Relaxed structures: SrCaTi2O6

In SrCaTi2O6, every Ca atom was replaced by Ba or Pb. Each began in the structure of SrCaTi2O6, and the atoms and the lattice relaxed within its symmetry.

SrPbTi2O6 (Fm-3m), held on the lattice of SrCaTi2O6, relaxed in PBEsol (Quantum ESPRESSO):
{"group": "Fm-3m", "cell": {"a": 7.737}, "sites": [["O", "24d", 0, 0.25, 0.25], ["Pb", "4b", 0, 0, 0.5], ["Sr", "4a", 0, 0, 0], ["Ti", "8c", 0.25, 0.25, 0.25]]}
